Ru2Ir2Co (Immm)

This crystal was modelled from Ru2Rh2Co (Immm; itself made from Rh by substitution) by replacing Rh by Ir.

We optimised the atoms and lattice with plane-wave r2SCAN in our DFT code, keeping the symmetry. For comparison we relaxed it with the hybrid HSE06 (our DFT code), PBEsol (our DFT code) and the machine-learned potential PET-OMat-S.

Computing times, on virtual CPUs of a shared AMD EPYC server
Method | k-points | One run
r2SCAN (our DFT code) | 15×15×15 | 2.8 min on 4 CPUs
PBEsol (our DFT code) | 15×15×15 | 1.8 min on 2 CPUs
rMS-RPBEl (VASP) | 15×15×15 | not given
r2SCAN (our DFT code, second run) | 15×15×15 | 94 s on 2 CPUs
HSE06 (our DFT code) | 12×12×12 | 74 s on 16 CPUs
PET-OMat-S | n/a | under 1 s on 1 CPU
PBEsol+DMFT (w2dynamics) | 14×14×14 | not given
One run is the wall time to compute the 5-atom cell from scratch, at fixed geometry with those k-points, plus any analysis of its bands, orbitals and charges, which differs between methods. DMFT's k-points and times are for primitive cells, which can have fewer atoms, and one run covers its bands and all the iterations of its loop.

r2SCAN tends to overstate a metal's moments. HSE06 tends to make a metal's bands too wide and its moments too large, so a GGA is often nearer to measurement. The density of states is a broadened average over interpolated bands, and can be 20% or more from the value at the Fermi level itself. The spins were started parallel, and another order may lie lower.

data_Ru2Ir2Co
_symmetry_space_group_name_H-M 'Immm'
_symmetry_Int_Tables_number 71
_cell_length_a 2.681
_cell_length_b 3.744
_cell_length_c 13.278
_cell_angle_alpha 90
_cell_angle_beta 90
_cell_angle_gamma 90
loop_
_atom_site_label
_atom_site_fract_x
_atom_site_fract_y
_atom_site_fract_z
Co1 0 0 0
Ru1 0 0 0.4054
Ir1 0 0 0.1949

Property | r2SCAN | HSE06 | PBEsol | PET-OMat-S
Formation energy (eV/atom) | 0.065 | n/a | 0.039 | 0.043
Spin moment per atom (μB) | 0.38 | 0.72 | 0.13 | n/a
Volume per atom (Å³) | 13.33 | n/a | 13.05 | 13.51
Bulk modulus (GPa) | n/a | n/a | 339 | 277
Density of states at E_F (states/eV per atom) | 0.99 | 0.64 | 1.05 | n/a
Shear modulus (GPa) | n/a | n/a | 209 | 179
Debye temperature from elasticity (K) | n/a | n/a | 501 | 465
Highest phonon at Γ (cm⁻¹) | 234 | n/a | 244 | 231

It has no band gap in r2SCAN, and the states at the Fermi level are mainly Ru d, Ir d and Co d. It has none in HSE06 either. Dynamical mean-field theory (PBEsol+DMFT in w2dynamics; U = 7.3 eV and J = 0.88 eV on Co d; U = 4.7 eV and J = 0.62 eV on Ru d) describes the paramagnet at 600 K. Such results depend on U and J. The paramagnet is a Fermi liquid. It has a mass enhancement of 1.4 and no large unscreened d moment.

At 0 K, r2SCAN finds no imaginary vibration at the zone centre. In r2SCAN it is unstable against its elements.